Relaxed structures: MnSeF

Sheets with different numbers of (0001) layers were taken from layered MnSeF, stacked as in the bulk. Indices refer to the conventional cell of the ordered crystal (P3m1). Each sheet stands free in vacuum, and its atoms and in-plane lattice relaxed.

MnSeF (P3m1), spin-polarized, relaxed in rVV10:
{"group": "P3m1", "cell": {"a": 3.415, "c": 5.298}, "sites": [["F", "1a", 0, 0, 0.8256], ["Mn", "1b", "1/3", "2/3", 0.0068], ["Se", "1c", "2/3", "1/3", 0.3018]]}

A sheet of MnSeF (P3m1), 1 layer, spin-polarized, relaxed in r2SCAN+rVV10:
3
Lattice="3.3561 0 0 -1.678 2.9065 0 0 0 15.5224" pbc="T T F"
F 1.678 0.969 6.484
Mn 0 0 7.461
Se 0 1.938 9.037

A sheet of MnSeF (P3m1), 1 layer, spin-polarized, relaxed in rVV10:
3
Lattice="3.396 0 0 -1.698 2.941 0 0 0 15.5224" pbc="T T F"
F 1.698 0.98 6.478
Mn 0 0 7.466
Se 0 1.961 9.038

A sheet of MnSeF (P3m1), 2 layers, spin-polarized, relaxed in r2SCAN+rVV10:
6
Lattice="3.365 0 0 -1.6825 2.9142 0 0 0 20.8202" pbc="T T F"
F 1.683 0.971 6.461
Mn 0 0 7.434
Se 0 1.943 9.007
F 1.683 0.971 11.833
Mn 0 0 12.772
Se 0 1.943 14.35

A sheet of MnSeF (P3m1), 2 layers, spin-polarized, relaxed in rVV10:
6
Lattice="3.4045 0 0 -1.7023 2.9484 0 0 0 20.8202" pbc="T T F"
F 1.702 0.983 6.46
Mn 0 0 7.444
Se 0 1.966 9.01
F 1.702 0.983 11.812
Mn 0 0 12.78
Se 0 1.966 14.351

A sheet of MnSeF (P3m1), 3 layers, spin-polarized, relaxed in r2SCAN+rVV10:
9
Lattice="3.3684 0 0 -1.6842 2.9171 0 0 0 26.1179" pbc="T T F"
F 1.684 0.972 6.451
Mn 0 0 7.423
Se 0 1.945 8.993
F 1.684 0.972 11.811
Mn 0 0 12.747
Se 0 1.945 14.325
F 1.684 0.972 17.142
Mn 0 0 18.078
Se 0 1.945 19.655

A sheet of MnSeF (P3m1), 3 layers, spin-polarized, relaxed in rVV10:
9
Lattice="3.4077 0 0 -1.7039 2.9512 0 0 0 26.1179" pbc="T T F"
F 1.704 0.984 6.453
Mn 0 0 7.436
Se 0 1.967 9.001
F 1.704 0.984 11.795
Mn 0 0 12.759
Se 0 1.967 14.326
F 1.704 0.984 17.119
Mn 0 0 18.084
Se 0 1.967 19.653

A sheet of MnSeF (P3m1), 4 layers, spin-polarized, relaxed in r2SCAN+rVV10:
12
Lattice="3.3702 0 0 -1.6851 2.9187 0 0 0 31.4157" pbc="T T F"
F 1.685 0.973 6.45
Mn 0 0 7.42
Se 0 1.946 8.991
F 1.685 0.973 11.803
Mn 0 0 12.737
Se 0 1.946 14.314
F 1.685 0.973 17.119
Mn 0 0 18.053
Se 0 1.946 19.63
F 1.685 0.973 22.441
Mn 0 0 23.377
Se 0 1.946 24.953

A sheet of MnSeF (P3m1), 4 layers, spin-polarized, relaxed in rVV10:
12
Lattice="3.4094 0 0 -1.7047 2.9527 0 0 0 31.4157" pbc="T T F"
F 1.705 0.984 6.452
Mn 0 0 7.434
Se 0 1.968 8.997
F 1.705 0.984 11.789
Mn 0 0 12.752
Se 0 1.968 14.318
F 1.705 0.984 17.1
Mn 0 0 18.063
Se 0 1.968 19.628
F 1.705 0.984 22.42
Mn 0 0 23.384
Se 0 1.968 24.951
